Computed properties of Ag2AlGaSSe3 (P1)

Ag2AlGaSSe3 was modelled from Ag2Al2SSe3 (C2) by replacing 50% of the Al by Ga in an ordered pattern.

How was it computed?
r2SCAN: meta-GGA DFT (VASP), gave the structure
HSE06: hybrid DFT (VASP), relaxed for itself
PBEsol: plane-wave DFT (VASP), relaxed for itself

Computing times, on virtual CPUs of a shared Intel Xeon server
Method | k-points | One run
r2SCAN (VASP) | 5×5×5 | 3.8 min on 2 CPUs
PBEsol (VASP) | 5×5×5 | 3.1 min on 1 CPU
mBJ (VASP) | 5×5×5 | 5.6 min on 1 CPU
HSE06 (VASP) | 3×3×3 | 6.4 min on 8 CPUs
HSEsol (VASP) | 3×3×3 | 4.1 min on 8 CPUs
One run is the wall time to compute the 8-atom cell from scratch, at fixed geometry with those k-points, plus any analysis of its bands, orbitals and charges, which differs between methods. Semilocal runs correct the energies, forces and stresses of HSE06 (VASP) for a coarse k-mesh, and a single run's time leaves them out.

The formation energy's elemental references include the S8 molecule. Optical values are for the mean permittivity over polarisations, from direct transitions, broadened by 0.1 eV or more, and lack excitons, local fields and phonons. They have a k-mesh of their own (8×8×8), which can leave them a few per cent off. The onset of absorption is not the band gap. In tests on known crystals, it was typically 23% too low in PBEsol and 8% too low in r2SCAN. In tests on transparent crystals, the index at 589 nm was typically 11% too high in PBEsol and 6% too high in r2SCAN. The HSE06 k-mesh is coarse, which can put its gap about 0.05 eV off.

What does the calculation predict?
Band gap (eV): r2SCAN gives 1.49, HSE06 gives 2.06, PBEsol gives 0.87
Formation energy (eV/atom): r2SCAN gives −0.672, HSE06 gives −0.695, PBEsol gives −0.527
Volume per atom (Å³): r2SCAN gives 23.74, HSE06 gives 24.01, PBEsol gives 23.20
Onset of strong absorption (10 per μm), in eV: r2SCAN gives 2.77, PBEsol gives 2.26
Reflectance at 589 nm (%): r2SCAN gives 23.4, PBEsol gives 29.4
Refractive index at 589 nm: r2SCAN gives 2.87, PBEsol gives 3.34

In r2SCAN the gap is direct; the valence edge is mainly Se p and Ag d.

What is known of its stability?
At 0 K, PBEsol finds a vibration that is very soft or unstable.

Where are the atoms?
The crystal is triclinic (P1). Its primitive cell in extended XYZ format, in Å:
8
Lattice="6.1259 -2.9947 -0.0151 6.1283 2.9998 -0.0133 -2.7845 0.0004 5.1778" pbc="T T T"
Ga 6.606 -0.073 1.931
Al 2.881 -0.084 3.214
S 4.724 -1.241 2.579
Se 3.326 1.252 5.151
Se 7.254 1.385 3.743
Se 2.239 1.362 1.414
Ag -0.922 -0.047 4.309
Ag 10.378 -0.03 0.847